Relaxed structures: WTe2

A uniaxial stress strained a sheet of WTe2 in its plane, at right angles to a shortest lattice vector. Positive strain is tensile. The atoms and the rest of the lattice relaxed, so that the only stress is the imposed one.

A sheet of WTe2, +1% uniaxial strain in its plane, at right angles to a shortest lattice vector, relaxed in PBE (GPAW):
6
Lattice="0 3.4779 0 -6.3748 0 0 0 0 17.1903" pbc="T T F"
Te -4.459 0 6.509
Te -1.322 1.739 7.123
W -3.825 1.739 8.493
W -6.098 0 8.696
Te -2.225 0 10.066
Te -5.463 1.739 10.68

A sheet of WTe2, +2% uniaxial strain in its plane, at right angles to a shortest lattice vector, relaxed in PBE (GPAW):
6
Lattice="0 3.4641 0 -6.4379 0 0 0 0 17.1903" pbc="T T F"
Te -4.507 0 6.513
Te -1.342 1.732 7.125
W -3.862 1.732 8.496
W -6.158 0 8.692
Te -2.241 0 10.063
Te -5.514 1.732 10.676

A sheet of WTe2, +4% uniaxial strain in its plane, at right angles to a shortest lattice vector, relaxed in PBE (GPAW):
6
Lattice="0 3.4306 0 -6.5641 0 0 0 0 17.1903" pbc="T T F"
Te -4.596 0 6.523
Te -1.381 1.715 7.126
W -3.932 1.715 8.509
W -6.285 0 8.679
Te -2.272 0 10.063
Te -5.621 1.715 10.666

A sheet of WTe2, +4% uniaxial strain in its plane, at right angles to a shortest lattice vector, other dimensions held, relaxed in PBE (GPAW):
6
Lattice="0 3.4898 0 -6.5641 0 0 0 0 17.1903" pbc="T T F"
Te -4.593 0 6.531
Te -1.367 1.745 7.143
W -3.938 1.745 8.5
W -6.279 0 8.688
Te -2.286 0 10.045
Te -5.624 1.745 10.657
